Relaxed structures: W8Pt

Hydrostatic pressure was applied to W8Pt. The atoms and the lattice relaxed at each pressure.

W8Pt (I4/mmm), relaxed in GAM (VASP):
{"group": "I4/mmm", "cell": {"a": 9.445, "c": 3.218}, "sites": [["Pt", "2a", 0, 0, 0], ["W", "8h", 0.1693, 0.1693, 0.5], ["W", "8i", 0, 0.3319, 0]]}

W8Pt (I4/mmm), at 4 GPa, relaxed in r2SCAN (VASP):
{"group": "I4/mmm", "cell": {"a": 9.404, "c": 3.213}, "sites": [["Pt", "2a", 0, 0, 0], ["W", "8h", 0.1699, 0.1699, 0.5], ["W", "8i", 0, 0.3314, 0]]}

W8Pt (I4/mmm), at 4 GPa, relaxed in PBEsol (GPAW):
{"group": "I4/mmm", "cell": {"a": 9.35, "c": 3.194}, "sites": [["Pt", "2a", 0, 0, 0], ["W", "8h", 0.1696, 0.1696, 0.5], ["W", "8i", 0, 0.3315, 0]]}

W8Pt (I4/mmm), at 4 GPa, relaxed in GAM (VASP):
{"group": "I4/mmm", "cell": {"a": 9.404, "c": 3.205}, "sites": [["Pt", "2a", 0, 0, 0], ["W", "8h", 0.1691, 0.1691, 0.5], ["W", "8i", 0, 0.3318, 0]]}

W8Pt (I4/mmm), at 8 GPa, relaxed in r2SCAN (VASP):
{"group": "I4/mmm", "cell": {"a": 9.365, "c": 3.201}, "sites": [["Pt", "2a", 0, 0, 0], ["W", "8h", 0.1697, 0.1697, 0.5], ["W", "8i", 0, 0.3314, 0]]}

W8Pt (I4/mmm), at 8 GPa, relaxed in PBEsol (GPAW):
{"group": "I4/mmm", "cell": {"a": 9.311, "c": 3.183}, "sites": [["Pt", "2a", 0, 0, 0], ["W", "8h", 0.1695, 0.1695, 0.5], ["W", "8i", 0, 0.3314, 0]]}

W8Pt (I4/mmm), at 8 GPa, relaxed in GAM (VASP):
{"group": "I4/mmm", "cell": {"a": 9.365, "c": 3.194}, "sites": [["Pt", "2a", 0, 0, 0], ["W", "8h", 0.169, 0.169, 0.5], ["W", "8i", 0, 0.3318, 0]]}

W8Pt (I4/mmm), at 12 GPa, relaxed in r2SCAN (VASP):
{"group": "I4/mmm", "cell": {"a": 9.329, "c": 3.19}, "sites": [["Pt", "2a", 0, 0, 0], ["W", "8h", 0.1696, 0.1696, 0.5], ["W", "8i", 0, 0.3313, 0]]}

W8Pt (I4/mmm), at 12 GPa, relaxed in PBEsol (GPAW):
{"group": "I4/mmm", "cell": {"a": 9.274, "c": 3.172}, "sites": [["Pt", "2a", 0, 0, 0], ["W", "8h", 0.1694, 0.1694, 0.5], ["W", "8i", 0, 0.3314, 0]]}

W8Pt (I4/mmm), at 12 GPa, relaxed in GAM (VASP):
{"group": "I4/mmm", "cell": {"a": 9.328, "c": 3.182}, "sites": [["Pt", "2a", 0, 0, 0], ["W", "8h", 0.1689, 0.1689, 0.5], ["W", "8i", 0, 0.3318, 0]]}

W8Pt (I4/mmm), at 16 GPa, relaxed in r2SCAN (VASP):
{"group": "I4/mmm", "cell": {"a": 9.294, "c": 3.179}, "sites": [["Pt", "2a", 0, 0, 0], ["W", "8h", 0.1695, 0.1695, 0.5], ["W", "8i", 0, 0.3313, 0]]}

W8Pt (I4/mmm), at 16 GPa, relaxed in PBEsol (GPAW):
{"group": "I4/mmm", "cell": {"a": 9.24, "c": 3.162}, "sites": [["Pt", "2a", 0, 0, 0], ["W", "8h", 0.1693, 0.1693, 0.5], ["W", "8i", 0, 0.3314, 0]]}

W8Pt (I4/mmm), at 16 GPa, relaxed in GAM (VASP):
{"group": "I4/mmm", "cell": {"a": 9.293, "c": 3.171}, "sites": [["Pt", "2a", 0, 0, 0], ["W", "8h", 0.1687, 0.1687, 0.5], ["W", "8i", 0, 0.3317, 0]]}
